Relaxed structures: MoPd3

In MoPd3, every Pd atom was replaced by Ni, Pt or Au. Each began in the structure of MoPd3, and the atoms and the lattice relaxed within its symmetry.

MoAu3 (R-3m), held on the lattice of MoPd3, relaxed in r2SCAN:
{"group": "R-3m", "cell": {"a": 2.765, "c": 27.171}, "sites": [["Au", "3b", 0, 0, 0.5], ["Au", "6c", 0, 0, 0.2516], ["Mo", "3a", 0, 0, 0]]}

MoAu3 (R-3m), held on the lattice of MoPd3, relaxed in PBEsol:
{"group": "R-3m", "cell": {"a": 2.747, "c": 26.933}, "sites": [["Au", "3b", 0, 0, 0.5], ["Au", "6c", 0, 0, 0.2516], ["Mo", "3a", 0, 0, 0]]}

MoAu3 (R-3m), held on the lattice of MoPd3, relaxed in HSE06:
{"group": "R-3m", "cell": {"a": 2.757, "c": 27.092}, "sites": [["Au", "3b", 0, 0, 0.5], ["Au", "6c", 0, 0, 0.2515], ["Mo", "3a", 0, 0, 0]]}
